Computed properties of HfTiNb2N4 (Pmm2)

The starting structure is that of TiN (Fm-3m), with 1/2 of the Ti replaced by Nb and 1/4 of the Ti replaced by Hf in one ordered arrangement.

How was it computed?
PBEsol: plane-wave DFT (VASP), gave the structure
PET-MAD-S 1.6: machine-learned potential, relaxed for itself

Computing times, on virtual CPUs of a shared server
Method | k-points | One run
PBEsol (VASP) | 12×8×6 | 3 min on 2 CPUs
PET-MAD-S 1.6 | n/a | under 1 s on 1 CPU
One run is the wall time to compute the 8-atom cell from scratch, at fixed geometry with those k-points, plus any analysis of its bands, orbitals and charges, which differs between methods.

A machine-learned potential finds that this structure, once disturbed, distorts and gains at least 14 meV per atom. The density of states is a broadened average over interpolated bands, and can be 20% or more from the value at the Fermi level itself.

Where are the atoms?
Orthorhombic, Pmm2 (No. 25), with a = 3.081 Å, b = 4.372 Å, c = 6.204 Å
N 1b (0, 1/2, 0.004), 1c (1/2, 0, 0.257), 1b (0, 1/2, 0.501), 1c (1/2, 0, 0.736)
Ti 1a (0, 0, 0.506)
Nb 1a (0, 0, 0.991), 1d (1/2, 1/2, 0.751)
Hf 1d (1/2, 1/2, 0.254)

What does the calculation predict?
Method | Formation energy (eV/atom) | Volume per atom (Å³) | Density of states at E_F (states/eV per atom)
PBEsol | −1.599 | 10.45 | 0.42
PET-MAD-S 1.6 | −1.569 | 10.74 | n/a

It has no band gap in PBEsol, and the states at the Fermi level are mainly Nb d and Ti d.

What is known of its stability?
At 0 K, PET-MAD-S 1.6 finds it unstable, with imaginary vibration at the zone centre (down to 116i cm⁻¹).